Relaxed structures from a DFT study of Be on Pb's site in PbZrO3 (Pbam)

They can include metastable forms and reference structures, such as a clean host or a free molecule. Learned potentials proposed many of the starting structures, and made any amorphous part.

A periodic cell (BeO96Pb31Zr32), relaxed in r2SCAN:
160
Lattice="0 11.8259 -8.2202 0 -11.8259 -8.2202 -11.8314 0 -8.2202" pbc="T T T"
O -8.836 -0.022 -22.373
O -10.292 4.058 -20.591
O -10.512 -1.831 -20.545
Pb -10.63 1.407 -20.483
O -5.929 0.002 -18.875
O -8.899 0.023 -18.674
Zr -10.4 -7.397 -18.457
Zr -10.298 -1.473 -18.493
Zr -7.454 1.476 -18.499
Zr -10.422 4.454 -18.514
O -5.733 2.816 -18.25
O -8.697 3.1 -18.277
O -9.057 -3.077 -18.241
O -6.1 -2.826 -18.236
O -11.632 2.81 -18.244
O -11.613 -9.012 -17.869
Be -11.789 -9.583 -16.44
Pb -7.628 -7.407 -16.441
O -9.966 -6.957 -16.441
O -7.7 -4.779 -16.44
Pb -10.094 -4.407 -16.439
Pb -7.129 -1.53 -16.44
O -10.667 -1.125 -16.44
O -4.747 -1.119 -16.44
O -7.107 1.147 -16.441
Pb -10.612 1.548 -16.441
Pb -4.705 1.542 -16.441
Pb -7.694 4.398 -16.441
O -10.075 4.761 -16.441
O -7.722 7.063 -16.44
Pb -10.105 7.504 -16.441
O -10.636 10.59 -16.441
O -11.612 -9.013 -15.01
O -8.629 -8.659 -14.562
O -9.053 -3.074 -14.641
O -3.157 -3.08 -14.634
O -6.097 -2.829 -14.645
O -0.22 -2.802 -14.599
O -11.628 2.807 -14.635
O -5.731 2.815 -14.63
O -8.694 3.102 -14.603
O -2.754 3.113 -14.582
O -9.088 8.738 -14.607
Zr -7.482 -10.346 -14.4
Zr -10.399 -7.397 -14.424
Zr -4.503 -7.371 -14.385
Zr -7.355 -4.436 -14.379
Zr -10.297 -1.473 -14.387
Zr -4.394 -1.457 -14.381
Zr -7.454 1.477 -14.383
Zr -4.516 4.45 -14.375
Zr -10.421 4.454 -14.368
Zr -7.358 7.384 -14.378
Zr -10.3 10.416 -14.403
O -2.958 0.023 -14.261
Zr -1.546 1.459 -14.345
O -5.959 -5.936 -14.235
O -8.9 0.024 -14.207
O -5.942 5.914 -14.229
O -8.919 -5.885 -14.005
O -2.992 -5.889 -14.007
O -5.93 0.001 -14.006
O -0.017 0.003 -13.959
O -8.904 5.917 -13.987
O -2.985 5.931 -14.032
Pb -4.789 -10.339 -12.359
Pb -7.73 -7.388 -12.379
Pb -10.631 1.41 -12.401
Pb -10.044 7.399 -12.35
Pb -7.1 10.387 -12.357
O -7.233 -9.981 -12.335
O -4.314 -7.73 -12.333
Pb -1.811 -7.359 -12.33
Pb -10.044 -4.426 -12.308
Pb -4.132 -4.435 -12.32
O -7.564 -4.064 -12.331
O -1.642 -4.095 -12.324
O -10.512 -1.831 -12.336
O -4.585 -1.826 -12.331
Pb -1.142 -1.498 -12.339
Pb -7.1 -1.439 -12.301
Pb -4.789 1.487 -12.303
O -7.232 1.845 -12.327
O -1.267 1.901 -12.344
O -10.293 4.058 -12.291
O -4.315 4.097 -12.327
Pb -7.73 4.438 -12.283
Pb -1.812 4.466 -12.334
Pb -4.132 7.39 -12.339
O -7.564 7.762 -12.329
O -4.585 10 -12.329
O -8.903 -5.909 -10.673
O -0.001 0.015 -10.661
O -8.918 5.94 -10.656
O -2.991 5.936 -10.653
O -2.984 -5.896 -10.629
O -5.921 0.011 -10.648
O -8.833 -0.026 -10.509
O -0.04 -5.956 -10.368
O -5.941 -5.911 -10.431
O -2.958 0.021 -10.435
O -5.959 5.891 -10.425
O -0.032 5.905 -10.424
Zr -4.515 -7.376 -10.286
Zr -7.358 -4.443 -10.282
Zr -1.428 -4.446 -10.278
Zr -10.3 -1.409 -10.258
Zr -4.378 -1.448 -10.286
Zr -7.482 1.48 -10.261
Zr -1.532 1.485 -10.279
Zr -4.503 4.455 -10.276
Zr -7.355 7.39 -10.281
Zr -1.439 7.387 -10.274
Zr -4.395 10.369 -10.279
O -2.755 -8.715 -10.077
O -9.091 -3.091 -10.055
O -2.757 3.116 -10.056
O -8.631 3.166 -10.099
O -0.223 9.026 -10.062
O -3.156 -3.082 -10.031
O -6.118 -2.815 -10.033
O -0.198 -2.814 -10.035
O -5.71 2.803 -10.043
O -3.16 8.744 -10.028
O -1.156 -10.617 -8.22
Pb -1.822 -7.314 -8.221
O -4.183 -7.064 -8.22
O -1.805 -4.747 -8.22
Pb -4.197 -4.342 -8.22
Pb -7.122 -1.533 -8.22
Pb -1.22 -1.526 -8.22
O -4.738 -1.14 -8.22
O -7.107 1.152 -8.221
O -1.195 1.161 -8.22
Pb -4.708 1.533 -8.222
Pb -1.744 4.4 -8.222
O -4.142 4.769 -8.22
O -1.789 7.055 -8.22
Pb -4.186 7.462 -8.22
Pb -1.179 10.314 -8.22
O -3.153 -3.08 -6.41
O -6.114 -2.817 -6.407
O -0.195 -2.816 -6.406
O -5.708 2.802 -6.399
O -2.754 3.119 -6.383
Zr -1.427 -4.446 -6.162
Zr -4.378 -1.448 -6.154
Zr -1.531 1.485 -6.162
Zr -1.438 7.387 -6.166
O -0.04 -5.957 -6.073
O -2.959 0.023 -6.006
O -0.033 5.903 -6.017
O -5.922 0.009 -5.793
O -0.002 0.013 -5.78
O -1.642 -4.095 -4.117
Pb -1.142 -1.497 -4.1
O -1.267 1.901 -4.096
O -0.016 0.003 -2.481
O -2.957 0.022 -2.178
Zr -1.546 1.459 -2.095

A periodic cell (BeO96Pb31Zr32, charge -2), relaxed in r2SCAN:
160
Lattice="0 11.8259 -8.2202 0 -11.8259 -8.2202 -11.8314 0 -8.2202" pbc="T T T"
Zr -10.31 -1.432 -22.601
O -8.814 -0.061 -22.447
O -11.802 0.034 -22.185
O -10.326 4.064 -20.584
O -10.365 -1.78 -20.515
Pb -10.649 1.383 -20.469
O -5.896 0.008 -18.883
O -11.799 0.028 -18.85
O -8.845 -0.025 -18.596
Zr -10.397 -7.397 -18.468
Zr -10.298 -1.481 -18.487
Zr -7.444 1.464 -18.5
Zr -10.434 4.438 -18.513
O -6.157 -2.779 -18.348
O -11.614 2.778 -18.265
O -8.703 3.07 -18.259
O -9.055 -3.099 -18.204
O -5.742 2.802 -18.225
O -11.609 -8.998 -17.87
Be -11.8 -9.549 -16.44
Pb -7.639 -7.414 -16.441
O -9.959 -6.967 -16.44
O -7.723 -4.824 -16.44
Pb -10.105 -4.411 -16.439
Pb -7.175 -1.513 -16.44
O -10.7 -1.165 -16.44
O -4.8 -1.102 -16.44
O -7.082 1.103 -16.44
Pb -10.616 1.54 -16.44
Pb -4.704 1.502 -16.44
Pb -7.715 4.38 -16.441
O -10.087 4.701 -16.44
O -7.586 7.088 -16.44
Pb -10.166 7.49 -16.44
O -10.628 10.349 -16.441
O -11.611 -8.997 -15.01
O -9.055 -3.099 -14.675
O -3.116 -3.075 -14.711
O -5.742 2.803 -14.656
O -8.632 -8.68 -14.557
O -11.615 2.779 -14.618
O -8.704 3.07 -14.622
O -2.743 3.101 -14.552
O -6.157 -2.778 -14.532
O -9.113 8.679 -14.537
Zr -7.484 -10.365 -14.391
Zr -10.396 -7.397 -14.412
Zr -7.348 -4.454 -14.394
Zr -10.298 -1.48 -14.395
Zr -4.402 -1.501 -14.406
Zr -1.541 1.423 -14.358
Zr -7.444 1.465 -14.381
Zr -10.434 4.439 -14.367
Zr -4.524 4.429 -14.387
Zr -7.35 7.372 -14.391
Zr -4.53 -7.422 -14.35
O -8.842 -0.028 -14.283
O -2.945 -0.016 -14.266
O -6.018 -6.011 -14.182
O -0.25 -2.719 -14.249
O -5.964 5.876 -14.187
O -3.019 5.931 -14.06
O -8.919 -5.899 -14.006
O -3.054 -5.889 -14.006
O -11.796 0.03 -14.031
O -5.895 0.008 -13.998
O -8.904 5.892 -14.007
Pb -4.782 -10.393 -12.355
Pb -7.72 -7.362 -12.383
O -10.371 -1.782 -12.366
Pb -1.176 -1.598 -12.392
Pb -10.648 1.383 -12.409
O -1.243 1.884 -12.35
O -4.343 4.072 -12.351
Pb -4.118 7.342 -12.361
Pb -10.024 7.454 -12.397
O -7.244 -10.017 -12.331
O -4.341 -7.754 -12.309
Pb -1.828 -7.43 -12.342
Pb -4.118 -4.485 -12.302
Pb -10.023 -4.374 -12.265
O -7.591 -4.091 -12.344
O -1.694 -4.134 -12.34
O -4.51 -1.823 -12.343
Pb -7.104 -1.487 -12.344
Pb -4.782 1.433 -12.305
O -7.244 1.811 -12.33
O -10.326 4.063 -12.296
Pb -1.828 4.398 -12.317
Pb -7.721 4.463 -12.276
O -7.591 7.737 -12.316
O -4.51 10.004 -12.318
Pb -7.105 10.339 -12.32
O -8.905 -5.934 -10.653
O -11.803 0.034 -10.695
O -5.915 -0.016 -10.661
O -8.919 5.927 -10.654
O -3.053 5.936 -10.659
O -3.021 -5.894 -10.602
O -5.965 -5.952 -10.474
O -6.018 5.816 -10.477
O -8.818 -0.058 -10.439
O -2.971 0.032 -10.378
Zr -4.524 -7.397 -10.274
O -0.063 -5.987 -10.348
Zr -7.35 -4.454 -10.269
Zr -1.427 -4.465 -10.298
Zr -4.377 -1.454 -10.299
Zr -10.309 -1.433 -10.281
Zr -7.484 1.46 -10.27
Zr -1.525 1.481 -10.271
Zr -4.53 4.404 -10.311
O -0.09 5.855 -10.337
Zr -7.349 7.372 -10.266
Zr -4.403 10.325 -10.254
O -2.746 3.128 -10.18
Zr -1.466 7.376 -10.18
O -2.742 -8.723 -10.109
O -9.113 -3.147 -10.125
O -6.111 -2.824 -10.078
O -0.196 -2.832 -10.096
O -5.708 2.741 -10.085
O -8.631 3.146 -10.105
O -3.145 -3.083 -10.016
O -3.117 8.75 -9.95
O -1.167 -10.568 -8.22
Pb -1.814 -7.314 -8.219
O -4.183 -7.095 -8.22
O -1.79 -4.753 -8.221
Pb -4.165 -4.34 -8.22
Pb -7.109 -1.526 -8.218
Pb -1.228 -1.517 -8.221
O -4.755 -1.167 -8.22
O -7.079 1.129 -8.221
O -1.199 1.115 -8.22
Pb -4.706 1.533 -8.22
O -4.253 4.547 -8.22
Pb -1.804 4.545 -8.22
Pb -4.057 7.211 -8.219
O -0.805 7.846 -8.22
Pb -1.189 10.133 -8.224
O -3.146 -3.084 -6.424
O -6.112 -2.823 -6.362
O -5.708 2.741 -6.357
O -0.195 -2.832 -6.347
O -2.747 3.126 -6.261
Zr -1.464 7.377 -6.26
Zr -1.524 1.482 -6.169
O -0.061 -5.985 -6.094
Zr -1.427 -4.465 -6.142
Zr -4.376 -1.453 -6.141
O -2.968 0.031 -6.062
O -0.089 5.856 -6.103
O -5.914 -0.015 -5.781
O -1.693 -4.134 -4.1
O -1.242 1.885 -4.089
Pb -1.175 -1.598 -4.048
O -0.253 -2.716 -2.188
O -2.946 -0.015 -2.172
Zr -1.541 1.423 -2.081

A periodic cell (BeO96Pb31Zr32, charge -1, atomic moments summing to 0.5 μB), relaxed in r2SCAN:
160
Lattice="0 11.8259 -8.2202 0 -11.8259 -8.2202 -11.8314 0 -8.2202" pbc="T T T"
Zr -10.315 -1.427 -22.609
O -8.826 -0.053 -22.443
O -11.8 0.04 -22.173
O -10.283 4.053 -20.587
O -10.432 -1.792 -20.52
Pb -10.631 1.387 -20.482
O -5.897 0.012 -18.883
O -11.793 0.044 -18.847
O -8.854 -0.02 -18.616
Zr -10.393 -7.398 -18.462
Zr -10.294 -1.482 -18.486
Zr -7.447 1.466 -18.5
Zr -10.427 4.449 -18.511
O -6.148 -2.779 -18.326
O -9.056 -3.093 -18.217
O -11.651 2.83 -18.235
O -5.748 2.82 -18.239
O -8.709 3.073 -18.246
O -11.609 -8.998 -17.87
Be -11.794 -9.56 -16.44
Pb -7.635 -7.416 -16.441
O -9.958 -6.963 -16.441
O -7.714 -4.806 -16.44
Pb -10.098 -4.41 -16.44
Pb -7.162 -1.526 -16.44
O -10.689 -1.143 -16.44
O -4.775 -1.116 -16.441
O -7.088 1.113 -16.44
Pb -10.624 1.544 -16.441
Pb -4.712 1.514 -16.441
Pb -7.714 4.385 -16.441
O -10.089 4.768 -16.441
O -7.671 7.098 -16.44
Pb -10.16 7.498 -16.44
O -10.655 10.333 -16.44
O -11.61 -8.998 -15.011
O -9.055 -3.093 -14.664
O -3.156 -3.102 -14.689
O -8.632 -8.681 -14.568
O -6.148 -2.778 -14.553
O -11.65 2.83 -14.646
O -5.747 2.819 -14.643
O -8.708 3.074 -14.634
O -2.746 3.096 -14.572
O -9.129 8.676 -14.525
Zr -7.483 -10.363 -14.395
Zr -10.392 -7.398 -14.419
Zr -4.521 -7.4 -14.361
Zr -7.355 -4.446 -14.386
Zr -10.293 -1.482 -14.395
Zr -4.399 -1.485 -14.395
Zr -1.536 1.423 -14.36
Zr -7.447 1.466 -14.381
Zr -10.426 4.448 -14.37
Zr -4.515 4.434 -14.382
Zr -7.353 7.374 -14.388
O -0.27 -2.725 -14.318
O -8.852 -0.022 -14.265
O -2.932 -0.022 -14.26
O -5.949 -5.941 -14.236
O -5.926 5.914 -14.215
O -2.985 5.919 -14.054
O -8.895 -5.908 -14.011
O -2.978 -5.911 -14.048
O -11.792 0.044 -14.034
O -5.896 0.012 -13.998
O -8.875 5.881 -13.994
Pb -4.787 -10.378 -12.368
Pb -7.737 -7.38 -12.383
O -10.433 -1.793 -12.361
Pb -1.152 -1.565 -12.386
Pb -10.63 1.387 -12.397
Pb -10.029 7.439 -12.406
Pb -4.128 7.377 -12.385
O -7.257 -10.014 -12.331
O -4.292 -7.738 -12.322
Pb -1.808 -7.406 -12.314
Pb -10.03 -4.387 -12.254
Pb -4.128 -4.448 -12.275
O -7.563 -4.088 -12.337
O -1.686 -4.102 -12.317
O -4.54 -1.841 -12.335
Pb -7.104 -1.482 -12.342
Pb -4.787 1.448 -12.293
O -7.257 1.813 -12.33
O -1.26 1.893 -12.345
O -10.284 4.052 -12.294
O -4.293 4.088 -12.339
Pb -7.737 4.445 -12.278
Pb -1.808 4.421 -12.346
O -7.563 7.739 -12.323
O -4.541 9.986 -12.326
Pb -7.104 10.343 -12.32
O -8.875 -5.945 -10.667
O -11.801 0.04 -10.707
O -5.918 -0.012 -10.661
O -8.895 5.918 -10.65
O -2.986 -5.907 -10.607
O -2.978 5.914 -10.617
O -0.042 -5.971 -10.365
O -5.926 -5.913 -10.448
O -8.829 -0.052 -10.441
O -2.972 0.027 -10.403
O -5.949 5.886 -10.423
O -0.008 5.922 -10.44
Zr -4.515 -7.392 -10.279
Zr -7.353 -4.452 -10.273
Zr -1.417 -4.46 -10.279
Zr -4.38 -1.454 -10.289
Zr -10.316 -1.428 -10.272
Zr -7.483 1.462 -10.267
Zr -1.523 1.466 -10.279
Zr -4.522 4.425 -10.3
Zr -7.356 7.38 -10.274
Zr -1.452 7.364 -10.261
Zr -4.399 10.341 -10.266
O -2.746 -8.729 -10.089
O -9.13 -3.151 -10.137
O -6.124 -2.816 -10.056
O -0.201 -2.817 -10.061
O -5.708 2.765 -10.101
O -8.633 3.144 -10.094
O -2.744 3.117 -10.06
O -3.169 -3.103 -10.034
O -3.157 8.723 -9.974
O -1.157 -10.588 -8.22
Pb -1.816 -7.326 -8.22
O -4.183 -7.087 -8.221
O -1.798 -4.736 -8.221
Pb -4.19 -4.352 -8.22
Pb -7.116 -1.521 -8.22
Pb -1.221 -1.521 -8.22
O -4.757 -1.157 -8.22
O -7.08 1.146 -8.221
O -1.203 1.139 -8.22
Pb -4.701 1.557 -8.22
Pb -1.825 4.405 -8.219
O -4.26 4.58 -8.22
Pb -4.196 7.333 -8.22
O -1.096 7.622 -8.22
Pb -1.237 10.06 -8.22
O -3.167 -3.102 -6.408
O -6.123 -2.816 -6.385
O -0.2 -2.818 -6.38
O -2.743 3.117 -6.38
O -5.707 2.765 -6.34
Zr -1.417 -4.46 -6.162
Zr -4.38 -1.454 -6.152
Zr -1.522 1.465 -6.161
Zr -1.451 7.365 -6.178
O -0.041 -5.97 -6.076
O -2.97 0.026 -6.037
O -0.008 5.922 -6
O -5.918 -0.011 -5.781
O -1.685 -4.102 -4.124
Pb -1.152 -1.566 -4.054
O -1.259 1.894 -4.095
O -2.934 -0.02 -2.179
O -0.27 -2.725 -2.122
Zr -1.536 1.423 -2.08

A periodic cell (BeO48Pb15Zr16, charge -1, atomic moments summing to 0.6 μB), relaxed in r2SCAN:
80
Lattice="-5.9157 0 8.2202 5.9157 0 8.2202 0 11.8259 0" pbc="T T T"
O 0.201 2.836 1.321
O -0.069 8.868 1.847
Zr -1.424 1.459 2.119
Zr -1.391 7.362 2.07
O -0.028 5.809 2.154
O -0.129 11.63 2.284
O -1.677 1.72 4.118
O 1.634 4.091 4.059
Pb 1.827 7.402 4.078
O -1.627 7.73 4.11
O 1.361 10.002 4.112
Pb 1.342 1.591 4.22
Pb -1.81 4.398 4.192
Pb -1.117 10.391 4.163
O 0.06 0.019 5.769
O -2.951 5.889 5.765
O 2.96 5.891 5.794
O -0.027 5.875 6.01
Zr 4.351 1.422 6.071
Zr 1.452 4.454 6.139
O -2.823 11.705 6.09
Zr -1.532 1.458 6.175
O 0.226 2.775 6.219
Zr -4.466 4.42 6.216
Zr -1.419 7.375 6.166
Zr 1.562 10.34 6.164
Zr -4.365 10.407 6.185
O 3.132 11.63 6.17
O -3.178 8.675 6.339
O -2.7 3.14 6.376
O 3.161 3.076 6.422
O 2.731 8.661 6.378
O -0.192 9.005 6.404
O -1.122 1.176 8.23
O 4.788 1.166 8.165
Pb 1.293 1.524 8.222
Pb -1.699 4.396 8.227
Pb 4.114 4.465 8.227
O 1.704 4.728 8.214
O -4.026 4.841 8.214
O -1.758 7.047 8.213
O 4.142 7.06 8.219
Pb 1.768 7.466 8.247
Pb -1.181 10.305 8.241
O -4.661 10.488 8.219
O 1.176 10.682 8.206
Pb -4.18 7.52 8.259
Pb 4.779 10.389 8.315
O 3.203 3.095 10.03
O 2.853 8.774 9.993
O -0.098 8.936 10.016
O 0.298 2.737 10.071
O -2.67 3.15 10.115
O -3.086 8.747 10.063
Zr -4.466 4.406 10.213
O 2.941 0.075 10.274
Zr -1.51 1.459 10.268
Zr 1.459 4.433 10.301
Zr -1.401 7.375 10.264
Zr -4.342 10.406 10.278
Zr 1.576 10.362 10.264
O -0.07 5.808 10.424
O -2.904 11.82 10.454
O -2.99 5.928 10.615
O 2.931 5.91 10.644
O 0.014 11.789 10.62
Pb 1.261 1.434 12.22
Pb -1.779 4.471 12.228
O -1.195 1.88 12.323
O -1.628 7.69 12.321
O 1.414 10.006 12.306
O 1.595 4.022 12.374
Pb 1.83 7.409 12.421
Pb -1.094 10.325 12.387
O 0.041 11.815 13.958
O 0.025 5.891 14.279
Zr -1.406 7.373 14.392
O -0.198 9.005 14.513
O 0.203 2.811 14.935
Be 0.04 2.219 16.354

A periodic cell (BeO48Pb15Zr16), relaxed in HSE06:
80
Lattice="-5.9157 0 8.2202 5.9157 0 8.2202 0 11.8259 0" pbc="T T T"
O 0.222 2.814 1.438
O -0.162 8.95 1.826
Zr 1.431 4.428 1.994
O -0.031 5.848 2.121
Zr -1.406 7.349 2.063
O -0.013 11.787 2.45
O -1.234 1.848 4.094
O 1.544 4.087 4.053
Pb 1.852 7.377 4.062
O -1.63 7.679 4.103
O 1.352 10.012 4.119
Pb -1.096 10.333 4.137
Pb 1.164 1.407 4.218
Pb -1.839 4.408 4.165
O -2.987 5.929 5.806
O 2.916 5.912 5.828
O 0.016 11.817 5.8
O 2.962 0.022 6.029
O -0.054 5.847 6.039
O -2.892 11.797 5.962
Zr 4.394 1.436 6.125
Zr 1.418 4.434 6.116
Zr -1.55 1.468 6.173
Zr -1.409 7.361 6.162
Zr 1.572 10.338 6.161
Zr -4.345 10.413 6.169
O -2.696 3.145 6.295
O 3.165 3.076 6.305
O 0.234 2.768 6.36
O -3.128 8.737 6.351
O 2.801 8.742 6.415
O -0.164 8.983 6.381
O -1.186 1.203 8.218
O 4.751 1.251 8.218
Pb 1.201 1.563 8.215
Be -5.89 2.26 8.217
Pb -1.724 4.405 8.215
Pb 4.047 4.472 8.216
O 1.724 4.658 8.218
O -4.018 4.822 8.217
O -1.756 7.091 8.217
O 4.126 7.053 8.217
Pb -4.132 7.529 8.22
Pb 1.798 7.466 8.22
Pb 4.834 10.234 8.22
Pb -1.145 10.255 8.221
O -4.666 10.526 8.217
O 1.191 10.641 8.216
O 2.809 8.75 10.014
O -0.156 8.976 10.048
O 0.241 2.762 10.08
O 3.17 3.083 10.134
O -2.69 3.151 10.138
O -3.12 8.745 10.078
Zr 4.392 1.436 10.309
Zr -1.551 1.466 10.26
Zr 1.417 4.438 10.316
Zr -1.411 7.363 10.275
Zr 1.571 10.337 10.274
Zr -4.346 10.41 10.268
O 2.955 0.028 10.403
O -0.066 5.837 10.394
O -2.902 11.806 10.476
O -2.994 5.934 10.629
O 2.911 5.918 10.605
O 0.01 11.812 10.633
Pb 1.164 1.416 12.204
O -1.234 1.849 12.34
Pb -1.838 4.411 12.258
O -1.63 7.676 12.332
O 1.353 10.011 12.316
Pb -1.094 10.334 12.308
O 1.544 4.087 12.38
Pb 1.852 7.38 12.392
O -0.011 11.786 13.983
O -0.023 5.853 14.313
Zr 1.433 4.426 14.441
Zr -1.404 7.347 14.373
O -0.168 8.954 14.605
O 0.221 2.816 14.999

A periodic cell (BeO48Pb15Zr16, charge -1, net moment 1 μB), relaxed in HSE06:
80
Lattice="-5.9157 0 8.2202 5.9157 0 8.2202 0 11.8259 0" pbc="T T T"
O 0.191 2.864 1.443
Zr 1.428 4.434 1.998
Zr -1.432 7.335 2.061
O 0.028 5.908 2.167
O -0.2 9.044 2.154
O 0.04 0.024 2.455
Pb 1.826 7.467 3.907
O -1.266 1.838 4.096
O 1.568 4.094 4.053
O -1.677 7.677 4.114
O 1.476 10.084 4.148
Pb -1.13 10.218 4.099
Pb 1.137 1.366 4.234
Pb -1.848 4.401 4.21
O 0.043 0.029 5.83
O -2.959 5.909 5.831
O 2.965 5.865 5.918
O -0.059 5.846 6.037
Zr 1.405 4.424 6.098
O -2.892 11.78 6.071
O 2.976 11.819 6.091
Zr 4.38 1.414 6.15
Zr -1.552 1.453 6.172
Zr -1.398 7.368 6.187
Zr 1.551 10.331 6.188
Zr -4.386 10.426 6.171
O 0.2 2.78 6.338
O 3.134 3.045 6.337
O -2.701 3.144 6.311
O -3.195 8.681 6.268
O -0.219 9.045 6.258
O 2.817 8.751 6.501
O -1.179 1.196 8.224
O 4.748 1.288 8.224
Pb 1.206 1.622 8.225
Be 5.897 2.333 8.224
Pb -1.735 4.388 8.222
O 1.606 4.518 8.223
Pb 3.925 4.499 8.23
O -4.036 4.819 8.223
O -1.743 7.16 8.225
Pb 1.765 7.351 8.222
Pb -4.217 7.547 8.226
O 4.814 7.611 8.225
Pb 4.715 9.981 8.226
O -4.695 10.283 8.223
Pb -1.171 10.33 8.231
O 1.118 10.655 8.224
O 2.818 8.751 9.945
O 0.201 2.781 10.108
O 3.134 3.044 10.105
O -2.699 3.146 10.135
O -3.193 8.684 10.177
O -0.22 9.045 10.184
Zr 4.38 1.412 10.299
Zr -1.552 1.453 10.275
Zr 1.403 4.425 10.349
Zr -1.399 7.367 10.264
Zr 1.552 10.33 10.26
Zr -4.386 10.426 10.278
O -0.059 5.846 10.407
O -2.891 11.781 10.373
O 2.976 11.817 10.359
O 2.969 5.861 10.519
O 0.044 0.031 10.614
O -2.962 5.912 10.617
Pb 1.136 1.366 12.214
Pb -1.85 4.399 12.238
O -1.675 7.68 12.336
O 1.471 10.081 12.3
O -1.267 1.839 12.352
O 1.567 4.096 12.393
Pb -1.13 10.214 12.354
Pb 1.825 7.468 12.548
O 0.04 0.023 13.991
O 0.028 5.909 14.279
O -0.204 9.045 14.295
Zr 1.427 4.434 14.449
Zr -1.434 7.333 14.391
O 0.193 2.863 15.004

A periodic cell (BeO48Pb15Zr16, charge -2), relaxed in HSE06:
80
Lattice="-5.9157 0 8.2202 5.9157 0 8.2202 0 11.8259 0" pbc="T T T"
O 0.175 2.842 1.457
Zr 1.408 4.42 1.99
O -0.055 5.865 2.051
O -0.187 9.064 2.23
O 0.052 0.024 2.441
O 1.444 4.097 4.027
Pb 1.857 7.433 3.961
O -1.219 1.823 4.114
O -1.697 7.667 4.083
Pb -1.169 10.175 4.084
Pb 1.14 1.341 4.214
Pb -1.827 4.409 4.182
O 1.562 10.108 4.159
O 0.068 0.027 5.845
O -2.997 5.913 5.815
O 2.908 5.873 5.832
O -0.105 5.802 5.99
Zr 4.367 1.43 6.14
O 3.081 3.018 6.149
Zr 1.399 4.398 6.081
Zr -4.377 10.411 6.149
O -2.879 11.773 6.083
O 3 11.797 6.11
Zr -1.545 1.45 6.169
Zr -1.393 7.358 6.178
O -0.208 9.029 6.211
Zr 1.55 10.326 6.192
O -2.713 3.132 6.292
Zr 4.475 7.37 6.252
O -3.166 8.685 6.278
O 0.178 2.781 6.399
O 2.844 8.753 6.531
O -1.181 1.144 8.222
O 4.665 1.336 8.225
Pb 1.204 1.612 8.226
Be 5.8 2.4 8.224
Pb -1.727 4.384 8.223
O 1.642 4.539 8.223
Pb 3.966 4.745 8.231
O -4.02 4.774 8.223
O -1.671 7.135 8.224
Pb 1.858 7.261 8.221
Pb -4.219 7.556 8.226
O 5.102 7.865 8.225
Pb 4.76 10.105 8.216
O -4.674 10.276 8.222
Pb -1.185 10.35 8.244
O 1.099 10.645 8.224
O 2.843 8.752 9.919
O 0.175 2.783 10.045
O -2.713 3.133 10.154
Zr 4.476 7.375 10.198
O -3.163 8.687 10.164
O -0.213 9.032 10.226
Zr 4.367 1.431 10.31
Zr -1.545 1.451 10.277
O 3.078 3.014 10.293
Zr -1.396 7.354 10.272
Zr 1.554 10.326 10.256
Zr -4.379 10.409 10.299
O 3.001 11.794 10.344
Zr 1.398 4.398 10.369
O -2.873 11.767 10.351
O -0.101 5.805 10.451
O 0.069 0.03 10.593
O -2.998 5.917 10.631
O 2.914 5.866 10.612
Pb 1.139 1.341 12.235
O -1.222 1.823 12.333
Pb -1.834 4.401 12.271
O 1.55 10.104 12.288
O 1.437 4.094 12.42
O -1.694 7.671 12.367
Pb -1.17 10.171 12.369
Pb 1.86 7.431 12.49
O 0.053 0.025 14.008
O -0.194 9.071 14.226
O -0.054 5.865 14.395
Zr 1.408 4.418 14.456
O 0.177 2.84 14.992

A periodic cell (BeO48Pb15Zr16, charge +1, net moment 1 μB), relaxed in HSE06:
80
Lattice="-5.9157 0 8.2202 5.9157 0 8.2202 0 11.8259 0" pbc="T T T"
O 0.224 2.822 1.428
O -0.149 8.896 1.78
Zr 1.43 4.418 1.99
Zr -1.474 1.405 2.078
Zr -1.42 7.324 2.091
O -0.019 5.844 2.168
O -0.033 11.762 2.423
Pb 1.816 7.378 3.984
O -1.268 1.846 4.078
O 1.575 4.049 4.063
O -1.627 7.679 4.1
O 1.362 10.018 4.126
Pb -1.829 4.438 4.204
Pb -1.091 10.339 4.179
Pb 1.178 1.427 4.271
O -3.002 5.939 5.803
O 2.876 5.927 5.789
O -0.001 11.8 5.806
O 2.917 0.087 6.042
O -0.101 5.824 6.01
O -2.896 11.803 5.969
Zr 1.383 4.475 6.09
Zr -1.555 1.473 6.173
Zr -1.425 7.386 6.172
Zr 1.586 10.334 6.165
Zr -4.344 10.416 6.168
O 0.28 2.74 6.306
O -2.679 3.162 6.306
O -3.123 8.739 6.329
O 3.248 3.162 6.449
O -0.142 8.981 6.38
O 2.852 8.765 6.51
O -1.172 1.228 8.217
O 4.787 1.231 8.215
Pb 1.221 1.547 8.217
Be -5.873 2.259 8.216
Pb -1.737 4.413 8.218
Pb 3.902 4.447 8.216
O 1.684 4.701 8.215
O -4.03 4.834 8.216
O 4.097 6.787 8.216
O -1.747 7.102 8.217
Pb 1.757 7.48 8.223
Pb -4.169 7.553 8.219
Pb 4.834 10.222 8.217
Pb -1.141 10.301 8.219
O -4.637 10.511 8.217
O 1.186 10.668 8.216
O 2.853 8.767 9.922
O 3.243 3.159 9.981
O 0.277 2.743 10.127
O -2.685 3.157 10.122
O -3.126 8.737 10.108
O -0.142 8.982 10.052
Zr -1.556 1.478 10.262
Zr 1.386 4.474 10.344
Zr -1.422 7.384 10.263
Zr 1.588 10.337 10.268
Zr -4.344 10.418 10.263
O 2.922 0.085 10.388
O -0.095 5.828 10.421
O -2.892 11.801 10.467
O -2.999 5.936 10.631
O 2.874 5.933 10.636
O 0.003 11.801 10.628
Pb 1.175 1.43 12.168
Pb -1.093 10.341 12.246
Pb -1.828 4.45 12.251
O -1.624 7.678 12.333
O 1.366 10.016 12.306
O -1.265 1.846 12.357
O 1.576 4.051 12.371
Pb 1.818 7.374 12.443
O -0.038 11.757 14.009
O -0.03 5.833 14.263
Zr -1.422 7.328 14.344
Zr -1.476 1.402 14.355
Zr 1.427 4.42 14.446
O -0.146 8.891 14.656
O 0.233 2.813 15.002
